Relaxed structures: Li7TaO6

Biaxial strain was applied to Li7TaO6 in the (0001) plane. Positive strain is tensile. The atoms and the rest of the lattice relaxed, so that the only stress is the imposed one.

Li7TaO6 (R3), relaxed in r2SCAN+rVV10+SOC (our DFT code):
{"group": "R3", "cell": {"a": 5.5, "c": 14.535}, "sites": [["Li", "3a", 0, 0, 0.0001], ["Li", "9b", 0.0066, 0.3893, 0.4613], ["Li", "9b", 0.0166, 0.7294, 0.5634], ["O", "9b", 0.0482, 0.6768, 0.0942], ["O", "9b", 0.0548, 0.3534, 0.9313], ["Ta", "3a", 0, 0, 0.3467]]}

Li7TaO6 (R3), relaxed in LDA (SIESTA):
{"group": "R3", "cell": {"a": 5.491, "c": 14.347}, "sites": [["Li", "3a", 0, 0, 0.001], ["Li", "9b", 0.0083, 0.3914, 0.4602], ["Li", "9b", 0.0167, 0.7316, 0.5644], ["O", "9b", 0.0493, 0.6779, 0.0941], ["O", "9b", 0.0556, 0.3532, 0.9313], ["Ta", "3a", 0, 0, 0.3463]]}

Li7TaO6 (R3), -2.4% biaxial strain in the (0001) plane, relaxed in r2SCAN (our DFT code):
{"group": "R3", "cell": {"a": 5.384, "c": 14.82}, "sites": [["Li", "3a", 0, 0, 0.9975], ["Li", "9b", 0.0531, 0.3407, 0.8711], ["Li", "9b", 0.0594, 0.6827, 0.1044], ["O", "9b", 0.0117, 0.7124, 0.5729], ["O", "9b", 0.0183, 0.3849, 0.4021], ["Ta", "3a", 0, 0, 0.6537]]}

Li7TaO6 (R3), -2.4% biaxial strain in the (0001) plane, relaxed in PBEsol (our DFT code):
{"group": "R3", "cell": {"a": 5.39, "c": 14.802}, "sites": [["Li", "3a", 0, 0, 0.0026], ["Li", "9b", 0.0077, 0.3865, 0.4619], ["Li", "9b", 0.0156, 0.7262, 0.5626], ["O", "9b", 0.0457, 0.6784, 0.0936], ["O", "9b", 0.0517, 0.3516, 0.9313], ["Ta", "3a", 0, 0, 0.3463]]}

Li7TaO6 (R3), -2.4% biaxial strain in the (0001) plane, relaxed in r2SCAN+rVV10+SOC (our DFT code):
{"group": "R3", "cell": {"a": 5.368, "c": 14.781}, "sites": [["Li", "3a", 0, 0, 0.997], ["Li", "9b", 0.0531, 0.3412, 0.871], ["Li", "9b", 0.0595, 0.6827, 0.1045], ["O", "9b", 0.0118, 0.7118, 0.573], ["O", "9b", 0.0178, 0.3843, 0.4022], ["Ta", "3a", 0, 0, 0.6538]]}

Li7TaO6 (R3), -2.4% biaxial strain in the (0001) plane, relaxed in LDA (SIESTA):
{"group": "R3", "cell": {"a": 5.359, "c": 14.609}, "sites": [["Li", "3a", 0, 0, 0.9964], ["Li", "9b", 0.0553, 0.3429, 0.8718], ["Li", "9b", 0.0616, 0.6826, 0.1037], ["O", "9b", 0.0131, 0.7133, 0.573], ["O", "9b", 0.0174, 0.3856, 0.4022], ["Ta", "3a", 0, 0, 0.6541]]}

Li7TaO6 (R3), -1.2% biaxial strain in the (0001) plane, relaxed in r2SCAN (our DFT code):
{"group": "R3", "cell": {"a": 5.45, "c": 14.696}, "sites": [["Li", "3a", 0, 0, 0.999], ["Li", "9b", 0.0545, 0.3399, 0.8716], ["Li", "9b", 0.0611, 0.6829, 0.1038], ["O", "9b", 0.0109, 0.7139, 0.5727], ["O", "9b", 0.0194, 0.3869, 0.402], ["Ta", "3a", 0, 0, 0.6534]]}

Li7TaO6 (R3), -1.2% biaxial strain in the (0001) plane, relaxed in PBEsol (our DFT code):
{"group": "R3", "cell": {"a": 5.457, "c": 14.673}, "sites": [["Li", "3a", 0, 0, 0.0011], ["Li", "9b", 0.007, 0.388, 0.4614], ["Li", "9b", 0.0159, 0.7278, 0.5632], ["O", "9b", 0.0473, 0.6776, 0.0939], ["O", "9b", 0.0536, 0.3528, 0.9314], ["Ta", "3a", 0, 0, 0.3465]]}

Li7TaO6 (R3), -1.2% biaxial strain in the (0001) plane, relaxed in r2SCAN+rVV10+SOC (our DFT code):
{"group": "R3", "cell": {"a": 5.434, "c": 14.657}, "sites": [["Li", "3a", 0, 0, 0.9984], ["Li", "9b", 0.0546, 0.3405, 0.8715], ["Li", "9b", 0.0612, 0.6831, 0.1039], ["O", "9b", 0.0111, 0.7134, 0.5727], ["O", "9b", 0.019, 0.3862, 0.4021], ["Ta", "3a", 0, 0, 0.6536]]}

Li7TaO6 (R3), -1.2% biaxial strain in the (0001) plane, relaxed in LDA (SIESTA):
{"group": "R3", "cell": {"a": 5.425, "c": 14.477}, "sites": [["Li", "3a", 0, 0, 0.0023], ["Li", "9b", 0.009, 0.39, 0.4609], ["Li", "9b", 0.0164, 0.73, 0.5637], ["O", "9b", 0.0481, 0.6789, 0.0939], ["O", "9b", 0.054, 0.3519, 0.9312], ["Ta", "3a", 0, 0, 0.3461]]}

Li7TaO6 (R3), +1.2% biaxial strain in the (0001) plane, relaxed in r2SCAN (our DFT code):
{"group": "R3", "cell": {"a": 5.582, "c": 14.456}, "sites": [["Li", "3a", 0, 0, 0.0024], ["Li", "9b", 0.0573, 0.3387, 0.8726], ["Li", "9b", 0.0637, 0.6828, 0.1027], ["O", "9b", 0.0087, 0.7167, 0.5721], ["O", "9b", 0.0216, 0.3908, 0.4018], ["Ta", "3a", 0, 0, 0.6528]]}

Li7TaO6 (R3), +1.2% biaxial strain in the (0001) plane, relaxed in PBEsol (our DFT code):
{"group": "R3", "cell": {"a": 5.589, "c": 14.426}, "sites": [["Li", "3a", 0, 0, 0.9976], ["Li", "9b", 0.0057, 0.3907, 0.4604], ["Li", "9b", 0.0157, 0.7304, 0.5644], ["O", "9b", 0.05, 0.6754, 0.0945], ["O", "9b", 0.0575, 0.355, 0.9316], ["Ta", "3a", 0, 0, 0.3471]]}

Li7TaO6 (R3), +1.2% biaxial strain in the (0001) plane, relaxed in r2SCAN+rVV10+SOC (our DFT code):
{"group": "R3", "cell": {"a": 5.566, "c": 14.415}, "sites": [["Li", "3a", 0, 0, 0.0016], ["Li", "9b", 0.0574, 0.3393, 0.8726], ["Li", "9b", 0.0641, 0.6832, 0.1027], ["O", "9b", 0.009, 0.7162, 0.5722], ["O", "9b", 0.0212, 0.39, 0.4019], ["Ta", "3a", 0, 0, 0.653]]}

Li7TaO6 (R3), +1.2% biaxial strain in the (0001) plane, relaxed in LDA (SIESTA):
{"group": "R3", "cell": {"a": 5.557, "c": 14.218}, "sites": [["Li", "3a", 0, 0, 0.0007], ["Li", "9b", 0.0594, 0.3412, 0.8738], ["Li", "9b", 0.0662, 0.6835, 0.1015], ["O", "9b", 0.01, 0.7172, 0.5724], ["O", "9b", 0.021, 0.3906, 0.4019], ["Ta", "3a", 0, 0, 0.6534]]}

Li7TaO6 (R3), +2.4% biaxial strain in the (0001) plane, relaxed in r2SCAN (our DFT code):
{"group": "R3", "cell": {"a": 5.648, "c": 14.34}, "sites": [["Li", "3a", 0, 0, 0.9955], ["Li", "9b", 0.0048, 0.392, 0.4603], ["Li", "9b", 0.0157, 0.7313, 0.5646], ["O", "9b", 0.0512, 0.6739, 0.0948], ["O", "9b", 0.0594, 0.356, 0.9317], ["Ta", "3a", 0, 0, 0.3476]]}

Li7TaO6 (R3), +2.4% biaxial strain in the (0001) plane, relaxed in PBEsol (our DFT code):
{"group": "R3", "cell": {"a": 5.656, "c": 14.307}, "sites": [["Li", "3a", 0, 0, 0.0045], ["Li", "9b", 0.0587, 0.3385, 0.8735], ["Li", "9b", 0.0646, 0.6818, 0.1017], ["O", "9b", 0.0072, 0.7178, 0.5719], ["O", "9b", 0.0227, 0.3928, 0.4015], ["Ta", "3a", 0, 0, 0.6525]]}

Li7TaO6 (R3), +2.4% biaxial strain in the (0001) plane, relaxed in r2SCAN+rVV10+SOC (our DFT code):
{"group": "R3", "cell": {"a": 5.632, "c": 14.297}, "sites": [["Li", "3a", 0, 0, 0.0036], ["Li", "9b", 0.0588, 0.3388, 0.8731], ["Li", "9b", 0.0652, 0.6829, 0.102], ["O", "9b", 0.0075, 0.7173, 0.572], ["O", "9b", 0.0222, 0.3919, 0.4017], ["Ta", "3a", 0, 0, 0.6527]]}

Li7TaO6 (R3), +2.4% biaxial strain in the (0001) plane, relaxed in LDA (SIESTA):
{"group": "R3", "cell": {"a": 5.623, "c": 14.091}, "sites": [["Li", "3a", 0, 0, 0.0025], ["Li", "9b", 0.0607, 0.3407, 0.8745], ["Li", "9b", 0.0674, 0.6833, 0.1007], ["O", "9b", 0.0085, 0.7182, 0.5722], ["O", "9b", 0.022, 0.3922, 0.4017], ["Ta", "3a", 0, 0, 0.6531]]}

Li7TaO6 (R3), +2.4% biaxial strain in the (0001) plane, other dimensions held, relaxed in r2SCAN (our DFT code):
{"group": "R3", "cell": {"a": 5.648, "c": 14.575}, "sites": [["Li", "3a", 0, 0, 0.9953], ["Li", "9b", 0.0039, 0.391, 0.4605], ["Li", "9b", 0.0147, 0.7296, 0.5642], ["O", "9b", 0.0522, 0.6746, 0.0946], ["O", "9b", 0.0604, 0.3569, 0.9321], ["Ta", "3a", 0, 0, 0.3478]]}

Li7TaO6 (R3), +2.4% biaxial strain in the (0001) plane, other dimensions held, relaxed in PBEsol (our DFT code):
{"group": "R3", "cell": {"a": 5.656, "c": 14.548}, "sites": [["Li", "3a", 0, 0, 0.0046], ["Li", "9b", 0.0577, 0.3376, 0.8732], ["Li", "9b", 0.0629, 0.6808, 0.1022], ["O", "9b", 0.0079, 0.7189, 0.5721], ["O", "9b", 0.0236, 0.3938, 0.4012], ["Ta", "3a", 0, 0, 0.6523]]}

Li7TaO6 (R3), +2.4% biaxial strain in the (0001) plane, other dimensions held, relaxed in r2SCAN+rVV10+SOC (our DFT code):
{"group": "R3", "cell": {"a": 5.632, "c": 14.535}, "sites": [["Li", "3a", 0, 0, 0.0038], ["Li", "9b", 0.0578, 0.3378, 0.8728], ["Li", "9b", 0.0635, 0.682, 0.1025], ["O", "9b", 0.0082, 0.7183, 0.5721], ["O", "9b", 0.0231, 0.3929, 0.4014], ["Ta", "3a", 0, 0, 0.6525]]}

Li7TaO6 (R3), +2.4% biaxial strain in the (0001) plane, other dimensions held, relaxed in LDA (SIESTA):
{"group": "R3", "cell": {"a": 5.623, "c": 14.347}, "sites": [["Li", "3a", 0, 0, 0.0026], ["Li", "9b", 0.0596, 0.3394, 0.874], ["Li", "9b", 0.0657, 0.6825, 0.1013], ["O", "9b", 0.0093, 0.7193, 0.5724], ["O", "9b", 0.0231, 0.3934, 0.4014], ["Ta", "3a", 0, 0, 0.6529]]}
